Relaxed structures: AgAl5

In AgAl5, one Al atom in 40 (site 6 of 10) was replaced by Ge, Cd or In. All runs used one cell of 48 atoms, in which the atoms and the lattice relaxed.

AgAl5 (P3m1), relaxed in HSE06:
{"group": "P3m1", "cell": {"a": 2.88, "c": 27.645}, "sites": [["Ag", "1a", 0, 0, 0.8341], ["Ag", "1b", "1/3", "2/3", 0.0832], ["Al", "1a", 0, 0, 0.0004], ["Al", "1a", 0, 0, 0.166], ["Al", "1a", 0, 0, 0.3336], ["Al", "1a", 0, 0, 0.4996], ["Al", "1a", 0, 0, 0.6664], ["Al", "1b", "1/3", "2/3", 0.4165], ["Al", "1b", "1/3", "2/3", 0.7497], ["Al", "1c", "2/3", "1/3", 0.2501], ["Al", "1c", "2/3", "1/3", 0.5825], ["Al", "1c", "2/3", "1/3", 0.9178]]}

AgAl5 (P3m1), relaxed in HISS:
{"group": "P3m1", "cell": {"a": 2.871, "c": 27.573}, "sites": [["Ag", "1a", 0, 0, 0.8338], ["Ag", "1c", "2/3", "1/3", 0.0834], ["Al", "1a", 0, 0, 0.0003], ["Al", "1a", 0, 0, 0.1665], ["Al", "1a", 0, 0, 0.3338], ["Al", "1a", 0, 0, 0.4996], ["Al", "1a", 0, 0, 0.666], ["Al", "1b", "1/3", "2/3", 0.2505], ["Al", "1b", "1/3", "2/3", 0.5824], ["Al", "1b", "1/3", "2/3", 0.9179], ["Al", "1c", "2/3", "1/3", 0.4167], ["Al", "1c", "2/3", "1/3", 0.7491]]}

Ge substituting for Al (site 6 of 10) in AgAl5 (P3m1), 1 in 40, relaxed in r2SCAN (doubtful: the cell, or its vacuum, may be too small for this result):
{"group": "P3m1", "cell": {"a": 5.706, "c": 27.617}, "sites": [["Ag", "1a", 0, 0, 0.8342], ["Ag", "1b", "1/3", "2/3", 0.0832], ["Ag", "3d", 0, 0.5, 0.834], ["Ag", "3d", 0.3333, 0.1666, 0.0832], ["Al", "1a", 0, 0, 0.0004], ["Al", "1a", 0, 0, 0.1661], ["Al", "1a", 0, 0, 0.3334], ["Al", "1a", 0, 0, 0.6664], ["Al", "1b", "1/3", "2/3", 0.4165], ["Al", "1b", "1/3", "2/3", 0.7497], ["Al", "1c", "2/3", "1/3", 0.25], ["Al", "1c", "2/3", "1/3", 0.5825], ["Al", "1c", "2/3", "1/3", 0.9179], ["Al", "3d", 0.0001, 0.5, 0.3329], ["Al", "3d", 0.0003, 0.5001, 0.4996], ["Al", "3d", 0.1664, 0.3328, 0.2497], ["Al", "3d", 0.1668, 0.3337, 0.9179], ["Al", "3d", 0.1672, 0.3343, 0.5835], ["Al", "3d", 0.3333, 0.1666, 0.7501], ["Al", "3d", 0.3344, 0.1672, 0.4158], ["Al", "3d", 0.5, 0.0001, 0.0005], ["Al", "3d", 0.5001, 0.0001, 0.1661], ["Al", "3d", 0.5002, 0.0004, 0.6667], ["Ge", "1a", 0, 0, 0.5001]]}

Ge substituting for Al (site 6 of 10) in AgAl5 (P3m1), 1 in 40, relaxed in PBEsol (doubtful: the cell, or its vacuum, may be too small for this result):
{"group": "P3m1", "cell": {"a": 5.718, "c": 27.649}, "sites": [["Ag", "1a", 0, 0, 0.835], ["Ag", "1b", "1/3", "2/3", 0.0824], ["Ag", "3d", 0.0001, 0.5, 0.8349], ["Ag", "3d", 0.3332, 0.1666, 0.0824], ["Al", "1a", 0, 0, 0.0006], ["Al", "1a", 0, 0, 0.1641], ["Al", "1a", 0, 0, 0.3325], ["Al", "1a", 0, 0, 0.6678], ["Al", "1b", "1/3", "2/3", 0.4162], ["Al", "1b", "1/3", "2/3", 0.7518], ["Al", "1c", "2/3", "1/3", 0.2485], ["Al", "1c", "2/3", "1/3", 0.5832], ["Al", "1c", "2/3", "1/3", 0.9177], ["Al", "3d", 0, 0.5, 0.3321], ["Al", "3d", 0.0001, 0.5001, 0.0007], ["Al", "3d", 0.0003, 0.5002, 0.4999], ["Al", "3d", 0.1664, 0.3328, 0.2481], ["Al", "3d", 0.1667, 0.3335, 0.9176], ["Al", "3d", 0.1671, 0.3342, 0.5842], ["Al", "3d", 0.3335, 0.1668, 0.7521], ["Al", "3d", 0.3341, 0.167, 0.4156], ["Al", "3d", 0.5001, 0.0001, 0.1642], ["Al", "3d", 0.5002, 0.0003, 0.6681], ["Ge", "1a", 0, 0, 0.5005]]}

Ge substituting for Al (site 6 of 10) in AgAl5 (P3m1), 1 in 40, relaxed in HSE06 (doubtful: the cell, or its vacuum, may be too small for this result):
{"group": "P3m1", "cell": {"a": 5.745, "c": 27.846}, "sites": [["Ag", "1a", 0, 0, 0.8343], ["Ag", "1b", "1/3", "2/3", 0.0833], ["Ag", "3d", 0.0001, 0.5, 0.8342], ["Ag", "3d", 0.3333, 0.1666, 0.0834], ["Al", "1a", 0, 0, 0.0007], ["Al", "1a", 0, 0, 0.1659], ["Al", "1a", 0, 0, 0.3333], ["Al", "1a", 0, 0, 0.6664], ["Al", "1b", "1/3", "2/3", 0.4163], ["Al", "1b", "1/3", "2/3", 0.7499], ["Al", "1c", "2/3", "1/3", 0.2498], ["Al", "1c", "2/3", "1/3", 0.5822], ["Al", "1c", "2/3", "1/3", 0.9182], ["Al", "3d", 0.0003, 0.5002, 0.4994], ["Al", "3d", 0.1663, 0.3327, 0.2495], ["Al", "3d", 0.1668, 0.3336, 0.9182], ["Al", "3d", 0.1671, 0.3342, 0.5832], ["Al", "3d", 0.3335, 0.1667, 0.7502], ["Al", "3d", 0.3341, 0.1671, 0.4156], ["Al", "3d", 0.5, 0, 0.166], ["Al", "3d", 0.5, 0.0001, 0.0007], ["Al", "3d", 0.5001, 0.0001, 0.3327], ["Al", "3d", 0.5001, 0.0003, 0.6668], ["Ge", "1a", 0, 0, 0.5001]]}

Ge substituting for Al (site 6 of 10) in AgAl5 (P3m1), 1 in 40, relaxed in HISS (doubtful: the cell, or its vacuum, may be too small for this result):
{"group": "P3m1", "cell": {"a": 5.728, "c": 27.742}, "sites": [["Ag", "1a", 0, 0, 0.8342], ["Ag", "1b", "1/3", "2/3", 0.0834], ["Ag", "3d", 0, 0.5, 0.834], ["Ag", "3d", 0.3333, 0.1666, 0.0835], ["Al", "1a", 0, 0, 0.0005], ["Al", "1a", 0, 0, 0.1664], ["Al", "1a", 0, 0, 0.3335], ["Al", "1a", 0, 0, 0.6661], ["Al", "1b", "1/3", "2/3", 0.4164], ["Al", "1b", "1/3", "2/3", 0.7494], ["Al", "1c", "2/3", "1/3", 0.2502], ["Al", "1c", "2/3", "1/3", 0.5821], ["Al", "1c", "2/3", "1/3", 0.9182], ["Al", "3d", 0.0003, 0.5001, 0.4994], ["Al", "3d", 0.1663, 0.3327, 0.2499], ["Al", "3d", 0.1669, 0.3337, 0.9182], ["Al", "3d", 0.167, 0.334, 0.5831], ["Al", "3d", 0.3333, 0.1667, 0.7497], ["Al", "3d", 0.3341, 0.1671, 0.4157], ["Al", "3d", 0.5, 0, 0.1664], ["Al", "3d", 0.5001, 0.0001, 0.0006], ["Al", "3d", 0.5001, 0.0002, 0.3329], ["Al", "3d", 0.5001, 0.0003, 0.6665], ["Ge", "1a", 0, 0, 0.4999]]}

Cd substituting for Al (site 6 of 10) in AgAl5 (P3m1), 1 in 40, relaxed in r2SCAN (doubtful: the cell, or its vacuum, may be too small for this result):
{"group": "P3m1", "cell": {"a": 5.726, "c": 27.622}, "sites": [["Ag", "1a", 0, 0, 0.8349], ["Ag", "1b", "1/3", "2/3", 0.083], ["Ag", "3d", 0, 0.5, 0.8351], ["Ag", "3d", 0.3333, 0.1667, 0.0829], ["Al", "1a", 0, 0, 0.0006], ["Al", "1a", 0, 0, 0.1651], ["Al", "1a", 0, 0, 0.3313], ["Al", "1a", 0, 0, 0.6684], ["Al", "1b", "1/3", "2/3", 0.4148], ["Al", "1b", "1/3", "2/3", 0.7514], ["Al", "1c", "2/3", "1/3", 0.2485], ["Al", "1c", "2/3", "1/3", 0.5838], ["Al", "1c", "2/3", "1/3", 0.9184], ["Al", "3d", 0, 0.5, 0.0005], ["Al", "3d", 0.0003, 0.5002, 0.4994], ["Al", "3d", 0.0012, 0.5006, 0.331], ["Al", "3d", 0.1663, 0.3325, 0.9184], ["Al", "3d", 0.1664, 0.3328, 0.2485], ["Al", "3d", 0.1689, 0.3378, 0.5854], ["Al", "3d", 0.3328, 0.1664, 0.7514], ["Al", "3d", 0.3379, 0.1689, 0.4133], ["Al", "3d", 0.5002, 0.0003, 0.1655], ["Al", "3d", 0.5005, 0.0009, 0.6689], ["Cd", "1a", 0, 0, 0.4993]]}

Cd substituting for Al (site 6 of 10) in AgAl5 (P3m1), 1 in 40, relaxed in PBEsol (doubtful: the cell, or its vacuum, may be too small for this result):
{"group": "P3m1", "cell": {"a": 5.732, "c": 27.691}, "sites": [["Ag", "1a", 0, 0, 0.8361], ["Ag", "1b", "1/3", "2/3", 0.0822], ["Ag", "3d", 0, 0.5, 0.8363], ["Ag", "3d", 0.3334, 0.1667, 0.0821], ["Al", "1a", 0, 0, 0.0009], ["Al", "1a", 0, 0, 0.1631], ["Al", "1a", 0, 0, 0.3302], ["Al", "1a", 0, 0, 0.67], ["Al", "1b", "1/3", "2/3", 0.4144], ["Al", "1b", "1/3", "2/3", 0.7538], ["Al", "1c", "2/3", "1/3", 0.2467], ["Al", "1c", "2/3", "1/3", 0.5843], ["Al", "1c", "2/3", "1/3", 0.9184], ["Al", "3d", 0.0001, 0.5, 0.0008], ["Al", "3d", 0.0003, 0.5001, 0.4994], ["Al", "3d", 0.001, 0.5005, 0.3299], ["Al", "3d", 0.1663, 0.3325, 0.9184], ["Al", "3d", 0.1665, 0.333, 0.2468], ["Al", "3d", 0.1686, 0.3372, 0.5859], ["Al", "3d", 0.333, 0.1665, 0.7538], ["Al", "3d", 0.337, 0.1685, 0.413], ["Al", "3d", 0.5002, 0.0004, 0.1634], ["Al", "3d", 0.5004, 0.0008, 0.6705], ["Cd", "1a", 0, 0, 0.4995]]}

Cd substituting for Al (site 6 of 10) in AgAl5 (P3m1), 1 in 40, relaxed in HSE06 (doubtful: the cell, or its vacuum, may be too small for this result):
{"group": "P3m1", "cell": {"a": 5.774, "c": 27.763}, "sites": [["Ag", "1a", 0, 0, 0.8352], ["Ag", "1b", "1/3", "2/3", 0.0833], ["Ag", "3d", 0, 0.5, 0.8355], ["Ag", "3d", 0.3333, 0.1667, 0.0831], ["Al", "1a", 0, 0, 0.001], ["Al", "1a", 0, 0, 0.1651], ["Al", "1a", 0, 0, 0.3309], ["Al", "1a", 0, 0, 0.6686], ["Al", "1b", "1/3", "2/3", 0.4141], ["Al", "1b", "1/3", "2/3", 0.7517], ["Al", "1c", "2/3", "1/3", 0.2484], ["Al", "1c", "2/3", "1/3", 0.5835], ["Al", "1c", "2/3", "1/3", 0.9189], ["Al", "3d", 0.0001, 0.5001, 0.0009], ["Al", "3d", 0.0005, 0.5003, 0.4989], ["Al", "3d", 0.0015, 0.5007, 0.3304], ["Al", "3d", 0.1661, 0.3323, 0.9188], ["Al", "3d", 0.1664, 0.3327, 0.2483], ["Al", "3d", 0.169, 0.338, 0.5852], ["Al", "3d", 0.3327, 0.1663, 0.7517], ["Al", "3d", 0.338, 0.169, 0.4127], ["Al", "3d", 0.5002, 0.0003, 0.1655], ["Al", "3d", 0.5006, 0.0012, 0.6691], ["Cd", "1a", 0, 0, 0.4988]]}

Cd substituting for Al (site 6 of 10) in AgAl5 (P3m1), 1 in 40, relaxed in HISS (doubtful: the cell, or its vacuum, may be too small for this result):
{"group": "P3m1", "cell": {"a": 5.754, "c": 27.696}, "sites": [["Ag", "1a", 0, 0, 0.8349], ["Ag", "1b", "1/3", "2/3", 0.0833], ["Ag", "3d", 0, 0.5, 0.8352], ["Ag", "3d", 0.3333, 0.1667, 0.0832], ["Al", "1a", 0, 0, 0.0008], ["Al", "1a", 0, 0, 0.1655], ["Al", "1a", 0, 0, 0.3312], ["Al", "1a", 0, 0, 0.6682], ["Al", "1b", "1/3", "2/3", 0.4143], ["Al", "1b", "1/3", "2/3", 0.7511], ["Al", "1c", "2/3", "1/3", 0.2488], ["Al", "1c", "2/3", "1/3", 0.5834], ["Al", "1c", "2/3", "1/3", 0.9189], ["Al", "3d", 0.0001, 0.5, 0.0007], ["Al", "3d", 0.0005, 0.5002, 0.499], ["Al", "3d", 0.0015, 0.5007, 0.3308], ["Al", "3d", 0.1662, 0.3323, 0.9188], ["Al", "3d", 0.1663, 0.3326, 0.2487], ["Al", "3d", 0.169, 0.3379, 0.5851], ["Al", "3d", 0.3327, 0.1663, 0.7511], ["Al", "3d", 0.3381, 0.1691, 0.4129], ["Al", "3d", 0.5002, 0.0004, 0.1659], ["Al", "3d", 0.5006, 0.0012, 0.6688], ["Cd", "1a", 0, 0, 0.4989]]}

In substituting for Al (site 6 of 10) in AgAl5 (P3m1), 1 in 40, relaxed in r2SCAN (doubtful):
{"group": "P3m1", "cell": {"a": 5.734, "c": 27.629}, "sites": [["Ag", "1a", 0, 0, 0.8352], ["Ag", "1b", "1/3", "2/3", 0.0827], ["Ag", "3d", 0, 0.5, 0.835], ["Ag", "3d", 0.3333, 0.1667, 0.0827], ["Al", "1a", 0, 0, 0.0004], ["Al", "1a", 0, 0, 0.1649], ["Al", "1a", 0, 0, 0.3309], ["Al", "1a", 0, 0, 0.6689], ["Al", "1b", "1/3", "2/3", 0.4149], ["Al", "1b", "1/3", "2/3", 0.7515], ["Al", "1c", "2/3", "1/3", 0.2482], ["Al", "1c", "2/3", "1/3", 0.5842], ["Al", "1c", "2/3", "1/3", 0.9183], ["Al", "3d", 0.0001, 0.5001, 0.4997], ["Al", "3d", 0.0014, 0.5007, 0.3305], ["Al", "3d", 0.1664, 0.3329, 0.2481], ["Al", "3d", 0.1666, 0.3332, 0.9184], ["Al", "3d", 0.1695, 0.339, 0.5868], ["Al", "3d", 0.3328, 0.1664, 0.7517], ["Al", "3d", 0.3391, 0.1695, 0.4126], ["Al", "3d", 0.5, 0, 0.0004], ["Al", "3d", 0.5001, 0.0001, 0.165], ["Al", "3d", 0.5007, 0.0015, 0.6694], ["In", "1a", 0, 0, 0.4997]]}

In substituting for Al (site 6 of 10) in AgAl5 (P3m1), 1 in 40, relaxed in PBEsol (doubtful: the cell, or its vacuum, may be too small for this result):
{"group": "P3m1", "cell": {"a": 5.744, "c": 27.671}, "sites": [["Ag", "1a", 0, 0, 0.8363], ["Ag", "1b", "1/3", "2/3", 0.0819], ["Ag", "3d", 0.0001, 0.5, 0.8361], ["Ag", "3d", 0.3334, 0.1667, 0.0819], ["Al", "1a", 0, 0, 0.0008], ["Al", "1a", 0, 0, 0.1629], ["Al", "1a", 0, 0, 0.3298], ["Al", "1a", 0, 0, 0.6705], ["Al", "1b", "1/3", "2/3", 0.4144], ["Al", "1b", "1/3", "2/3", 0.7537], ["Al", "1c", "2/3", "1/3", 0.2466], ["Al", "1c", "2/3", "1/3", 0.5848], ["Al", "1c", "2/3", "1/3", 0.9182], ["Al", "3d", 0, 0.5, 0.0007], ["Al", "3d", 0.0002, 0.5001, 0.4998], ["Al", "3d", 0.0013, 0.5007, 0.3294], ["Al", "3d", 0.1665, 0.333, 0.2465], ["Al", "3d", 0.1666, 0.3332, 0.9182], ["Al", "3d", 0.1693, 0.3386, 0.5875], ["Al", "3d", 0.3329, 0.1664, 0.7539], ["Al", "3d", 0.3384, 0.1692, 0.4121], ["Al", "3d", 0.5001, 0.0001, 0.1631], ["Al", "3d", 0.5008, 0.0015, 0.6709], ["In", "1a", 0, 0, 0.4999]]}

In substituting for Al (site 6 of 10) in AgAl5 (P3m1), 1 in 40, relaxed in HSE06 (doubtful: the cell, or its vacuum, may be too small for this result):
{"group": "P3m1", "cell": {"a": 5.785, "c": 27.752}, "sites": [["Ag", "1a", 0, 0, 0.8353], ["Ag", "1b", "1/3", "2/3", 0.0827], ["Ag", "3d", 0.0001, 0.5, 0.8353], ["Ag", "3d", 0.3334, 0.1667, 0.0827], ["Al", "1a", 0, 0, 0.0007], ["Al", "1a", 0, 0, 0.1647], ["Al", "1a", 0, 0, 0.3308], ["Al", "1a", 0, 0, 0.669], ["Al", "1b", "1/3", "2/3", 0.4147], ["Al", "1b", "1/3", "2/3", 0.7515], ["Al", "1c", "2/3", "1/3", 0.2481], ["Al", "1c", "2/3", "1/3", 0.5842], ["Al", "1c", "2/3", "1/3", 0.9185], ["Al", "3d", 0, 0.5, 0.1649], ["Al", "3d", 0, 0.5, 0.0006], ["Al", "3d", 0.0002, 0.5001, 0.4996], ["Al", "3d", 0.0017, 0.5009, 0.3302], ["Al", "3d", 0.1663, 0.3327, 0.248], ["Al", "3d", 0.1665, 0.333, 0.9185], ["Al", "3d", 0.1696, 0.3391, 0.5868], ["Al", "3d", 0.3327, 0.1663, 0.7518], ["Al", "3d", 0.3394, 0.1697, 0.4122], ["Al", "3d", 0.5009, 0.0019, 0.6696], ["In", "1a", 0, 0, 0.4994]]}

In substituting for Al (site 6 of 10) in AgAl5 (P3m1), 1 in 40, relaxed in HISS (doubtful: the cell, or its vacuum, may be too small for this result):
{"group": "P3m1", "cell": {"a": 5.764, "c": 27.696}, "sites": [["Ag", "1a", 0, 0, 0.835], ["Ag", "1b", "1/3", "2/3", 0.0829], ["Ag", "3d", 0.0001, 0.5, 0.8349], ["Ag", "3d", 0.3333, 0.1667, 0.0829], ["Al", "1a", 0, 0, 0.0005], ["Al", "1a", 0, 0, 0.1652], ["Al", "1a", 0, 0, 0.3312], ["Al", "1a", 0, 0, 0.6685], ["Al", "1b", "1/3", "2/3", 0.4149], ["Al", "1b", "1/3", "2/3", 0.7509], ["Al", "1c", "2/3", "1/3", 0.2486], ["Al", "1c", "2/3", "1/3", 0.584], ["Al", "1c", "2/3", "1/3", 0.9185], ["Al", "3d", 0, 0.5, 0.0004], ["Al", "3d", 0.0002, 0.5001, 0.4997], ["Al", "3d", 0.0016, 0.5008, 0.3306], ["Al", "3d", 0.1663, 0.3327, 0.2484], ["Al", "3d", 0.1665, 0.333, 0.9185], ["Al", "3d", 0.1695, 0.339, 0.5866], ["Al", "3d", 0.3327, 0.1663, 0.7511], ["Al", "3d", 0.3393, 0.1696, 0.4126], ["Al", "3d", 0.5, 0, 0.1654], ["Al", "3d", 0.5008, 0.0016, 0.6691], ["In", "1a", 0, 0, 0.4995]]}
